Computed properties of K4Hg2AsP (Amm2)

K4Hg2AsP was modelled from K2AgAs (C2221) by replacing 50% of the As by P in an ordered pattern, then replacing Ag by Hg.

We optimised the atoms and lattice with plane-wave r2SCAN in VASP, keeping the symmetry. For comparison we relaxed it with PBE (VASP) and the machine-learned potential SevenNet-0.

Computing times, on virtual CPUs of a shared server
Method | k-points | One run
r2SCAN (VASP) | 6×6×6 | not given
r2SCAN (GPAW) | 6×6×6 | 3.7 min on 8 CPUs
PBE (VASP) | 6×6×6 | not given
MS2 (VASP) | 6×6×6 | not given
SevenNet-0 | n/a | under 1 s on 1 CPU
One run is the wall time to compute the 8-atom cell from scratch, at fixed geometry with those k-points, plus any analysis of its bands, orbitals and charges, which differs between methods.

A machine-learned potential finds that this structure, once disturbed, distorts and gains at least 78 meV per atom. The density of states is a broadened average over interpolated bands, and can be 20% or more from the value at the Fermi level itself. The orbitals' densities at the program's own Fermi level add up to more than the r2SCAN density of states. Two such values in three are over 10% too low, and some by half. The formation energy's elemental references include orthorhombic P.

The crystal is orthorhombic (Amm2). Its primitive cell in extended XYZ format, in Å:
8
Lattice="-3.9483 -5.0048 0 3.9483 -5.0048 0 0 0 6.9197" pbc="T T T"
K -1.252 -1.694 3.46
K 1.065 -8.14 0
K 1.065 -1.869 0
K -1.252 -8.315 3.46
P -1.532 -5.005 3.46
As 2.299 -5.005 0
Hg -0.196 -5.005 5.537
Hg -0.196 -5.005 1.382

Property | r2SCAN | PBE | SevenNet-0
Formation energy (eV/atom) | −0.295 | −0.225 | −0.387
Volume per atom (Å³) | 34.18 | 35.71 | 32.49
Bulk modulus (GPa) | n/a | n/a | 13
Density of states at E_F (states/eV per atom) | 0.28 | 0.29 | n/a

It has no band gap in r2SCAN.

At 0 K, SevenNet-0 finds no imaginary vibration in a supercell of 64 atoms.